Relaxed structures: Cu2ZnGeSe4

In Cu2ZnGeSe4, one Cu atom in 8 was replaced by Na, Nb or Ta. All runs used one cell of 32 atoms, in which the atoms and the lattice relaxed.

Na substituting for Cu in Cu2ZnGeSe4 (I-42m), 1 in 8, relaxed in r2SCAN:
{"group": "I-4", "cell": {"a": 7.922, "c": 22.754}, "sites": [["Cu", "2a", 0, 0, 0], ["Cu", "2b", 0, 0, 0.5], ["Cu", "2c", 0, 0.5, 0.25], ["Cu", "4e", 0, 0, 0.2514], ["Cu", "4f", 0, 0.5, 0.5042], ["Ge", "8g", 0.2448, 0.7456, 0.1225], ["Na", "2d", 0, 0.5, 0.75], ["Se", "8g", 0.0045, 0.2512, 0.3112], ["Se", "8g", 0.0052, 0.7447, 0.057], ["Se", "8g", 0.0062, 0.7531, 0.561], ["Se", "8g", 0.0068, 0.2294, 0.8188], ["Zn", "8g", 0.246, 0.2538, 0.1222]]}

Nb substituting for Cu in Cu2ZnGeSe4 (I-42m), 1 in 8, relaxed in r2SCAN:
{"group": "I-4", "cell": {"a": 7.967, "c": 22.728}, "sites": [["Cu", "2a", 0, 0, 0], ["Cu", "2b", 0, 0, 0.5], ["Cu", "2c", 0, 0.5, 0.25], ["Cu", "4e", 0, 0, 0.2548], ["Cu", "4f", 0, 0.5, 0.5019], ["Ge", "8g", 0.2445, 0.7478, 0.1221], ["Nb", "2d", 0, 0.5, 0.75], ["Se", "8g", 0.0023, 0.7517, 0.5596], ["Se", "8g", 0.0041, 0.2536, 0.311], ["Se", "8g", 0.0046, 0.252, 0.0579], ["Se", "8g", 0.0099, 0.7572, 0.8109], ["Zn", "8g", 0.2342, 0.7522, 0.3785]]}

Ta substituting for Cu in Cu2ZnGeSe4 (I-42m), 1 in 8, relaxed in r2SCAN:
{"group": "I-4", "cell": {"a": 7.981, "c": 22.777}, "sites": [["Cu", "2a", 0, 0, 0], ["Cu", "2b", 0, 0, 0.5], ["Cu", "2c", 0, 0.5, 0.25], ["Cu", "4e", 0, 0, 0.2564], ["Cu", "4f", 0, 0.5, 0.5017], ["Ge", "8g", 0.2443, 0.7484, 0.122], ["Se", "8g", 0.002, 0.7518, 0.5593], ["Se", "8g", 0.0039, 0.2546, 0.3112], ["Se", "8g", 0.006, 0.2517, 0.0578], ["Se", "8g", 0.0143, 0.7547, 0.8095], ["Ta", "2d", 0, 0.5, 0.75], ["Zn", "8g", 0.231, 0.7532, 0.3793]]}
